Relaxed structures: Nb2CS2

The amount of Ta in Nb2CS2 was varied, by putting it in place of one Nb atom in cells of 35, 20 and 10 atoms. In each cell the atoms and the lattice relaxed.

Ta substituting for Nb in Nb2CS2 (R-3m), 7.14% Ta, relaxed in PBE+D3(BJ) (VASP):
{"group": "R3", "cell": {"a": 8.602, "c": 25.007}, "sites": [["C", "3a", 0, 0, 0.5713], ["C", "9b", 0.0476, 0.8096, 0.238], ["C", "9b", 0.1441, 0.43, 0.5717], ["Nb", "3a", 0, 0, 0.1904], ["Nb", "9b", 0.0472, 0.8103, 0.6189], ["Nb", "9b", 0.0478, 0.8086, 0.8571], ["Nb", "9b", 0.1428, 0.429, 0.1906], ["Nb", "9b", 0.1431, 0.4298, 0.9522], ["S", "3a", 0, 0, 0.3508], ["S", "3a", 0, 0, 0.7923], ["S", "9b", 0.0475, 0.8095, 0.4588], ["S", "9b", 0.0475, 0.8097, 0.0172], ["S", "9b", 0.1427, 0.4285, 0.7921], ["S", "9b", 0.143, 0.4286, 0.3508], ["Ta", "3a", 0, 0, 0.9529]]}

Ta substituting for Nb in Nb2CS2 (R-3m), 12.5% Ta, relaxed in PBE+D3(BJ) (VASP):
{"group": "R3m", "cell": {"a": 6.504, "c": 25.004}, "sites": [["C", "3a", 0, 0, 0.5001], ["C", "9b", 0.1679, 0.3357, 0.8331], ["Nb", "3a", 0, 0, 0.8806], ["Nb", "9b", 0.1669, 0.3338, 0.2143], ["Nb", "9b", 0.1669, 0.3339, 0.4527], ["S", "3a", 0, 0, 0.2794], ["S", "3a", 0, 0, 0.7208], ["S", "9b", 0.0003, 0.5001, 0.7208], ["S", "9b", 0.1669, 0.3339, 0.6126], ["Ta", "3a", 0, 0, 0.1186]]}

Ta substituting for Nb in Nb2CS2 (R-3m), 25% Ta, relaxed in PBE+D3(BJ) (VASP):
10
Lattice="-3.2535 0 0 1.6267 -2.8176 0 0 1.8784 16.7014" pbc="T T T"
C 0 0 0.008
Nb -1.627 -0.939 1.198
S 0 -1.878 2.822
S 0 0 5.527
Nb -1.627 -0.939 7.149
C -1.627 0.939 8.358
Ta 0 0 9.529
S -1.627 -0.939 11.151
S -1.627 0.939 13.895
Nb 0 0 15.52
